Computed properties of Ru2CuAl2 (I4mm)

The starting structure is that of Ru2Al3 (I4/mmm), with 1/3 of the Al replaced by Cu in one ordered arrangement.

Our DFT code relaxed the cell in r2SCAN, with our DFT code's soft PAW datasets, plane waves to 500 eV, Gaussian smearing of 0.1 eV. That geometry also served for the hybrid HSE06 (our DFT code). A copy was also relaxed with PBEsol (our DFT code) and the machine-learned potential PET-OMat-S.

Computing times, on virtual CPUs of a shared AMD EPYC server
Method | k-points | One run
r2SCAN (our DFT code) | 13×13×13 | 1.8 min on 1 CPU
r2SCAN (VASP) | 13×13×13 | not given
PBEsol (our DFT code) | 13×13×13 | 65 s on 1 CPU
mTASK (VASP) | 13×13×13 | not given
r2SCAN+rVV10 (our DFT code) | 13×13×13 | 69 s on 1 CPU
HSE06 (our DFT code) | 12×12×12 | 72 s on 12 CPUs
PET-OMat-S | n/a | under 1 s on 1 CPU
One run is the wall time to compute the 5-atom cell from scratch, at fixed geometry with those k-points, plus any analysis of its bands, orbitals and charges, which differs between methods.

A machine-learned potential finds that this structure, once disturbed, distorts and gains at least 11 meV per atom. HSE06 tends to make a metal's bands too wide and its moments too large, so a GGA is often nearer to measurement. The density of states is a broadened average over interpolated bands, and can be 20% or more from the value at the Fermi level itself.

Property | Method and value
Formation energy (eV/atom) | r2SCAN gives −0.394, PBEsol gives −0.338, PET-OMat-S gives −0.350
Volume per atom (Å³) | r2SCAN gives 13.06, PBEsol gives 12.96, PET-OMat-S gives 13.36
Bulk modulus (GPa) | PET-OMat-S gives 176
Density of states within 0.4 eV of E_F (states/eV per atom) | r2SCAN gives 0.84, HSE06 gives 0.65, PBEsol gives 0.88

It has no band gap in r2SCAN, and the states at the Fermi level are mainly Ru d. It has none in HSE06 either.

At 0 K, PET-OMat-S finds it unstable, with imaginary vibration in a supercell of 80 atoms (down to 76i cm⁻¹).

The crystal is tetragonal (I4mm). Its primitive cell in extended XYZ format, in Å:
5
Lattice="0 -2.965 0 -2.965 0 0 1.4825 -1.4825 -7.4299" pbc="T T T"
Al 0 -2.965 -0.026
Al 0 -2.965 -2.963
Cu -1.483 -1.483 -4.394
Ru 0 -2.965 -5.954
Ru -1.483 -1.483 -1.522